Relaxed structures: In2SeS

In In2SeS, every In atom was replaced by Al or Ga. Each began in the structure of In2SeS, and the atoms and the lattice relaxed within its symmetry.

Ga2SeS (Pmn21), relaxed in PBEsol (Quantum ESPRESSO) (doubtful):
{"group": "Pmn2_1", "cell": {"a": 3.74, "b": 9.805, "c": 4.608}, "sites": [["Ga", "2a", 0, 0.6389, 0.0968], ["Ga", "2a", 0, 0.8711, 0.8834], ["S", "2a", 0, 0.0896, 0.0811], ["Se", "2a", 0, 0.3994, 0.9387]]}
